Crystal record: TaCo2Cu (Fm-3m)

TaCo2Cu was built from MoRh2Cu (I4/mmm) by replacing Rh by Co, then replacing Mo by Ta.

We optimised the atoms and lattice with plane-wave PBEsol in our DFT code, keeping the symmetry. For comparison we relaxed it with the hybrid HSE06 (our DFT code), the machine-learned potential MACE-MPA-0 and r2SCAN (VASP).

Computing times, on virtual CPUs of a shared AMD EPYC server
Method | k-points | One run
PBEsol (our DFT code) | 15×15×15 | 44 s on 1 CPU
r2SCAN (VASP) | 15×15×15 | not given
HSE12s (our DFT code) | 12×12×12 | 47 s on 8 CPUs
HSE06 (our DFT code) | 12×12×12 | 34 s on 8 CPUs
RPA@r2SCAN (VASP) | n/a | not given
MACE-MPA-0 | n/a | under 1 s on 1 CPU
One run is the wall time to compute the 4-atom cell from scratch, at fixed geometry with those k-points, plus any analysis of its bands, orbitals and charges, which differs between methods. The RPA's time for a cell covers about twenty starts of its program, on the primitive cell and several k-meshes, which count as one run.

The cell's proportions changed by 31% as it relaxed. The properties listed below are for a state with no moment on Co. The Fermi velocity is from interpolated bands, which at times puts it 10 to 20% too low. HSE06 tends to make a metal's bands too wide and its moments too large, so a GGA is often nearer to measurement. The density of states is a broadened average over interpolated bands, and can be 20% or more from the value at the Fermi level itself.

The crystal is cubic (Fm-3m). Its primitive cell in extended XYZ format, in Å:
4
Lattice="-2.0407 2.0407 2.886 2.0407 -2.0407 2.886 2.0407 2.0407 -2.886" pbc="T T T"
Cu 0 0 2.886
Ta 0 0 0
Co 0 2.041 1.443
Co 2.041 0 1.443

Property | PBEsol | HSE06 | MACE-MPA-0 | r2SCAN
Formation energy (eV/atom) | −0.143 | 0.182 | −0.083 | −0.020
Volume per atom (Å³) | 12.02 | 12.11 | 12.73 | 12.17
Bulk modulus (GPa) | 244 | n/a | 206 | n/a
Density of states at E_F (states/eV per atom) | 0.35 | 0.14 | n/a | 0.32
Shear modulus (GPa) | 66 | n/a | 46 | n/a
Highest phonon at Γ (cm⁻¹) | 252 | 255 | 212 | n/a
Mean Fermi velocity (10⁵ m/s) | 3.6 | n/a | n/a | 3.5

It has no band gap in PBEsol. It has none in HSE12s or HSE06 either.

At 0 K, PBEsol finds no imaginary vibration at the zone centre. The RPA's numerical error is about 5 meV per atom in a crystal with a clear gap and 15 in one without, or at times three times that, so it doesn't resolve smaller differences. Its formation energies count from magnetic elements whose own energies can be 0.1 to 0.2 eV per atom off. In RPA@r2SCAN (VASP), at the PBEsol geometry and so with some strain energy, this crystal's formation energy from the elements is −0.053 eV/atom.